Relaxed structures: WTe2

In WTe2, every W atom was replaced by Sn or Re. Each began in the structure of WTe2, and the atoms and the lattice relaxed within its symmetry.

WTe2 (P-6m2), relaxed in rev-vdW-DF2 (VASP):
{"group": "P-6m2", "cell": {"a": 3.541, "c": 28.713}, "sites": [["Te", "2g", 0, 0, 0.4366], ["Te", "2h", "1/3", "2/3", 0.0634], ["Te", "2i", "2/3", "1/3", 0.1895], ["Te", "2i", "2/3", "1/3", 0.3163], ["W", "1a", 0, 0, 0], ["W", "1d", "1/3", "2/3", 0.5], ["W", "2g", 0, 0, 0.2529]]}

SnTe2 (P-6m2), unstable to distortion according to a learned potential, relaxed in rev-vdW-DF2 (VASP):
{"group": "P-6m2", "cell": {"a": 4.217, "c": 24.488}, "sites": [["Sn", "1a", 0, 0, 0], ["Sn", "1d", "1/3", "2/3", 0.5], ["Sn", "2g", 0, 0, 0.2473], ["Te", "2g", 0, 0, 0.4219], ["Te", "2h", "1/3", "2/3", 0.0781], ["Te", "2i", "2/3", "1/3", 0.1699], ["Te", "2i", "2/3", "1/3", 0.3277]]}

SnTe2 (P-6m2), unstable to distortion according to a learned potential, relaxed in r2SCAN+rVV10 (VASP):
{"group": "P-6m2", "cell": {"a": 4.197, "c": 24.403}, "sites": [["Sn", "1a", 0, 0, 0], ["Sn", "1d", "1/3", "2/3", 0.5], ["Sn", "2g", 0, 0, 0.2473], ["Te", "2g", 0, 0, 0.4228], ["Te", "2h", "1/3", "2/3", 0.0774], ["Te", "2i", "2/3", "1/3", 0.1706], ["Te", "2i", "2/3", "1/3", 0.3265]]}

ReTe2 (P-6m2), unstable to distortion according to a learned potential, relaxed in rev-vdW-DF2 (VASP):
{"group": "P-6m2", "cell": {"a": 3.702, "c": 26.399}, "sites": [["Re", "1a", 0, 0, 0], ["Re", "1d", "1/3", "2/3", 0.5], ["Re", "2g", 0, 0, 0.2508], ["Te", "2g", 0, 0, 0.4373], ["Te", "2h", "1/3", "2/3", 0.0627], ["Te", "2i", "2/3", "1/3", 0.1883], ["Te", "2i", "2/3", "1/3", 0.3136]]}

ReTe2 (P-6m2), unstable to distortion according to a learned potential, relaxed in r2SCAN+rVV10 (VASP):
{"group": "P-6m2", "cell": {"a": 3.699, "c": 26.814}, "sites": [["Re", "1a", 0, 0, 0], ["Re", "1d", "1/3", "2/3", 0.5], ["Re", "2g", 0, 0, 0.2511], ["Te", "2g", 0, 0, 0.4389], ["Te", "2h", "1/3", "2/3", 0.0611], ["Te", "2i", "2/3", "1/3", 0.1901], ["Te", "2i", "2/3", "1/3", 0.3122]]}

ReTe2 (P-6m2), held on the lattice of WTe2, spin-polarized, relaxed in rev-vdW-DF2 (VASP):
{"group": "P-6m2", "cell": {"a": 3.541, "c": 28.715}, "sites": [["Re", "1a", 0, 0, 0], ["Re", "1d", "1/3", "2/3", 0.5], ["Re", "2g", 0, 0, 0.253], ["Te", "2g", 0, 0, 0.4385], ["Te", "2h", "1/3", "2/3", 0.0616], ["Te", "2i", "2/3", "1/3", 0.1915], ["Te", "2i", "2/3", "1/3", 0.3146]]}

ReTe2 (P-6m2), held on the lattice of WTe2, spin-polarized, relaxed in r2SCAN+rVV10 (VASP) (doubtful):
{"group": "P-6m2", "cell": {"a": 3.549, "c": 28.97}, "sites": [["Re", "1a", 0, 0, 0], ["Re", "1d", "1/3", "2/3", 0.5], ["Re", "2g", 0, 0, 0.2527], ["Te", "2g", 0, 0, 0.4399], ["Te", "2h", "1/3", "2/3", 0.0602], ["Te", "2i", "2/3", "1/3", 0.1926], ["Te", "2i", "2/3", "1/3", 0.313]]}
